Computed properties of Ti8Al2C3NO2 (Cm)

This crystal was derived from Ti4GaC2S (P-6m2) by replacing S by O, then replacing Ga by Al, then replacing 25% of the C by N in an ordered pattern.

Method
Our DFT code relaxed the cell in r2SCAN, with our DFT code's soft PAW datasets, plane waves to 500 eV, Gaussian smearing of 0.1 eV. That geometry also served for the hybrid HSE06 (our DFT code).

Computing times, on virtual CPUs of a shared AMD EPYC server
Method | k-points | One run
r2SCAN (our DFT code) | 10×10×10 | 7.3 min on 8 CPUs
r2SCAN (VASP) | 10×10×10 | not given
r2SCAN+rVV10 (our DFT code) | 10×10×10 | 3.7 min on 2 CPUs
HSE06 (our DFT code) | 10×10×10 | 3.8 min on 16 CPUs
HSEsol (our DFT code) | 10×10×10 | 4.1 min on 16 CPUs
One run is the wall time to compute the 16-atom cell from scratch, at fixed geometry with those k-points, plus any analysis of its bands, orbitals and charges, which differs between methods.

The formation energy's elemental references include diamond-cubic C. HSE06 tends to make a metal's bands too wide and its moments too large, so a GGA is often nearer to measurement. The density of states is a broadened average over interpolated bands, and can be 20% or more from the value at the Fermi level itself.

Structure
The crystal is monoclinic (Cm). Its primitive cell in extended XYZ format, in Å:
16
Lattice="-1.5039 2.6048 0 -4.5118 -2.6049 0 3.0078 0 11.9641" pbc="T T T"
N -3.009 -1.737 3.433
C -1.503 0.869 3.409
C 1.504 0.868 8.544
C -1.504 0.868 8.54
O 0.004 1.739 5.963
O -1.509 -0.871 5.947
Ti -0.012 -0.007 4.576
Ti -2.992 0.009 4.568
Ti 0.003 0.002 7.387
Ti -3.011 -0.002 7.386
Ti -4.499 -0.861 2.285
Ti -1.52 -0.877 2.265
Ti 0 1.737 9.714
Ti -1.504 -0.868 9.708
Al -4.507 -2.602 0.016
Al -3.013 -0.003 0.007

Properties
Property | Method and value
Formation energy (eV/atom) | r2SCAN gives −1.533
Volume per atom (Å³) | r2SCAN gives 11.72
Density of states within 0.4 eV of E_F (states/eV per atom) | r2SCAN gives 0.30, HSE06 gives 0.22

It has no band gap in r2SCAN, and the states at the Fermi level are mainly Ti d. It has none in HSE06 or HSEsol either.

Stability
At 0 K, the machine-learned potential MACE-MPA-0 finds no imaginary vibration in a supercell of 64 atoms. Its r2SCAN energy of mixing from Ti4AlC2O and Ti4AlN2O in the P-6m2 structure is −16 meV/atom.